Crystal record: SnSiN2O (Cc)

SnSiN2O was built from GeSiN2O (Cc; itself made from Si2N2O by substitution) by replacing Ge by Sn.

The DFT code relaxed the cell in PBEsol, with the DFT code's soft PAW datasets, plane waves to 420 eV, Gaussian smearing of 0.02 eV. That geometry also served for the hybrid HSE06+D3(BJ)-ATM. A copy was also relaxed with the machine-learned potential MACE-MPA-0 and r2SCAN.

Computing times, on virtual CPUs of a shared Intel Xeon (Granite Rapids) server
Method | k-points | One run
PBEsol | 6×6×5 | 98 s on 1 CPU
r2SCAN | 6×6×5 | 87 s on 1 CPU
HSE06+D3(BJ)-ATM | 3×3×3 | 95 s on 1 CPU
MACE-MPA-0 | n/a | under 1 s on 1 CPU
One run is the wall time to compute the 10-atom cell from scratch, at fixed geometry with those k-points, plus any analysis of its bands, orbitals and charges, which differs between methods.

Band gap (eV): PBEsol gives 2.30, HSE06+D3(BJ)-ATM gives 3.77, r2SCAN gives 2.83
Formation energy (eV/atom): PBEsol gives −0.981, MACE-MPA-0 gives −0.995, r2SCAN gives −1.048
Volume per atom (Å³): PBEsol gives 14.90, MACE-MPA-0 gives 15.39, r2SCAN gives 14.88
Bulk modulus (GPa): PBEsol gives 70, MACE-MPA-0 gives 70
Harmonic-mean electron mass (m_e): PBEsol gives 0.400, r2SCAN gives 0.405
Shear modulus (GPa): PBEsol gives 49, MACE-MPA-0 gives 44

In PBEsol the gap is indirect; the valence edge is mainly N p; the conduction edge is mainly Sn s and N s.

At 0 K, PBEsol finds no imaginary vibration at the zone centre.

The crystal is monoclinic, Cc (No. 9), with a = 9.610 Å, b = 5.949 Å, c = 5.215 Å, β = 92.1°. Its sites are N 4a (0.212, 0.150, 0.839), 4a (0.294, 0.407, 0.413); O 4a (0.486, 0.737, 0.301); Si 4a (0.328, 0.648, 0.236); Sn 4a (0.179, 0.172, 0.218). Si has 3 N at 1.74 and 1 O at 1.63 Å; Sn has 3 N at 2.02 to 2.04 and 1 O at 1.96 Å.